Crystal record: Ag3Rh3Ir6Al4 (Cm)

Ag3Rh3Ir6Al4 was derived from Rh3Co3Al2 (Pm; itself made from Co3Al by substitution) by replacing 50% of the Rh by Ag in an ordered pattern, then replacing Co by Ir.

How was it computed?
Structure relaxed by PBEsol in a DFT program. Also run on that structure: the hybrid HSE06. Relaxed separately: the machine-learned potential MACE-MPA-0.

Computing times, on virtual CPUs of a shared AMD EPYC server
Method | k-points | One run
PBEsol | 6×6×6 | 3 min on 1 CPU
r2SCAN | 6×6×6 | 83 s on 2 CPUs
HSE06 | 6×6×6 | 2.3 min on 12 CPUs
MACE-MPA-0 | n/a | under 1 s on 1 CPU
One run is the wall time to compute the 16-atom cell from scratch, at fixed geometry with those k-points, plus any analysis of its bands, orbitals and charges, which differs between methods.

HSE06 tends to make a metal's bands too wide and its moments too large, so a GGA is often nearer to measurement. The density of states is a broadened average over interpolated bands, and can be 20% or more from the value at the Fermi level itself.

What does the calculation predict?
Property | Method and value
Formation energy (eV/atom) | PBEsol gives −0.172, MACE-MPA-0 gives −0.189
Volume per atom (Å³) | PBEsol gives 14.35, MACE-MPA-0 gives 14.80
Bulk modulus (GPa) | MACE-MPA-0 gives 195
Density of states within 0.4 eV of E_F (states/eV per atom) | PBEsol gives 0.86, HSE06 gives 0.57
Shear modulus (GPa) | MACE-MPA-0 gives 66

It has no band gap in PBEsol, and the states at the Fermi level are mainly Ir d and Rh d. It has none in HSE06 either.

What is known of its stability?
At 0 K, PBEsol finds no imaginary vibration at the zone centre.

Where are the atoms?
The crystal is monoclinic (Cm). Its primitive cell in extended XYZ format, in Å:
16
Lattice="7.1917 0 -0.0059 3.5761 3.9956 3.993 3.5761 -3.9956 3.993" pbc="T T T"
Al 7.171 -1.998 5.138
Al 7.154 1.998 5.206
Al 7.196 -0.022 2.691
Al 10.772 0.022 6.684
Ir 10.742 -1.998 4.921
Ir 10.831 1.998 5.007
Ir 3.547 0.003 3.23
Ir 7.123 -0.003 7.223
Ir 2.065 -0.015 0.95
Ir 5.641 0.015 4.943
Ag 5.453 1.998 2.994
Ag 5.449 -1.998 3.008
Ag 8.878 1.998 3.039
Rh 8.991 -1.998 3.011
Rh 5.08 0.02 0.903
Rh 8.656 -0.02 4.896